Relaxed structures: Mg2ZnO3

In Mg2ZnO3, one Zn atom in 5 was replaced by Ga or In. All runs used one cell of 30 atoms, in which the atoms and the lattice relaxed.

Ga substituting for Zn in Mg2ZnO3 (Immm), 1 in 5, relaxed in PBE (VASP):
{"group": "C2/m", "cell": {"a": 10.102, "b": 9.132, "c": 7.457, "beta": 119.68}, "sites": [["Ga", "2d", 0, 0.5, 0.5], ["Mg", "4h", 0, 0.1642, 0.5], ["Mg", "8j", 0.1007, 0.3337, 0.9022], ["Mg", "8j", 0.1988, 0.166, 0.299], ["O", "2b", 0, 0.5, 0], ["O", "4g", 0, 0.1725, 0], ["O", "4i", 0.1005, 0, 0.4003], ["O", "4i", 0.1951, 0.5, 0.7927], ["O", "8j", 0.0986, 0.3301, 0.4022], ["O", "8j", 0.2002, 0.1727, 0.8001], ["Zn", "4i", 0.0988, 0, 0.8986], ["Zn", "4i", 0.2016, 0.5, 0.2975]]}

In substituting for Zn in Mg2ZnO3 (Immm), 1 in 5, relaxed in PBE (VASP):
{"group": "C2/m", "cell": {"a": 10.174, "b": 9.225, "c": 7.51, "beta": 119.66}, "sites": [["In", "2d", 0, 0.5, 0.5], ["Mg", "4h", 0, 0.1625, 0.5], ["Mg", "8j", 0.1022, 0.3322, 0.9062], ["Mg", "8j", 0.1962, 0.167, 0.2969], ["O", "2b", 0, 0.5, 0], ["O", "4g", 0, 0.1731, 0], ["O", "4i", 0.1004, 0, 0.4002], ["O", "4i", 0.206, 0.5, 0.8088], ["O", "8j", 0.1006, 0.324, 0.3981], ["O", "8j", 0.1995, 0.1736, 0.7989], ["Zn", "4i", 0.0971, 0, 0.8973], ["Zn", "4i", 0.2037, 0.5, 0.2955]]}
